Relaxed structures: HgZnS2

A uniaxial stress strained HgZnS2 along [0001]. Positive strain is tensile. The atoms and the rest of the lattice relaxed, so that the only stress is the imposed one.

HgZnS2 (P3m1), -1.6% uniaxial strain along [0001], relaxed in PBE (VASP):
{"group": "P3m1", "cell": {"a": 4.043, "c": 6.579}, "sites": [["Hg", "1c", "2/3", "1/3", 0.0077], ["S", "1a", 0, 0, 0.8514], ["S", "1c", "2/3", "1/3", 0.3946], ["Zn", "1a", 0, 0, 0.4962]]}

HgZnS2 (P3m1), -0.8% uniaxial strain along [0001], relaxed in PBE (VASP):
{"group": "P3m1", "cell": {"a": 4.032, "c": 6.633}, "sites": [["Hg", "1c", "2/3", "1/3", 0.009], ["S", "1a", 0, 0, 0.8503], ["S", "1c", "2/3", "1/3", 0.3935], ["Zn", "1a", 0, 0, 0.4972]]}

HgZnS2 (P3m1), +0.8% uniaxial strain along [0001], relaxed in PBE (VASP):
{"group": "P3m1", "cell": {"a": 4.012, "c": 6.739}, "sites": [["Hg", "1c", "2/3", "1/3", 0.0114], ["S", "1a", 0, 0, 0.8482], ["S", "1c", "2/3", "1/3", 0.3914], ["Zn", "1a", 0, 0, 0.499]]}

HgZnS2 (P3m1), +1.6% uniaxial strain along [0001], relaxed in PBE (VASP):
{"group": "P3m1", "cell": {"a": 4.003, "c": 6.793}, "sites": [["Hg", "1c", "2/3", "1/3", 0.0125], ["S", "1a", 0, 0, 0.8473], ["S", "1c", "2/3", "1/3", 0.3904], ["Zn", "1a", 0, 0, 0.4998]]}

HgZnS2 (P3m1), +1.6% uniaxial strain along [0001], other dimensions held, relaxed in PBE (VASP):
{"group": "P3m1", "cell": {"a": 4.022, "c": 6.793}, "sites": [["Hg", "1c", "2/3", "1/3", 0.0115], ["S", "1a", 0, 0, 0.8481], ["S", "1c", "2/3", "1/3", 0.3907], ["Zn", "1a", 0, 0, 0.4997]]}
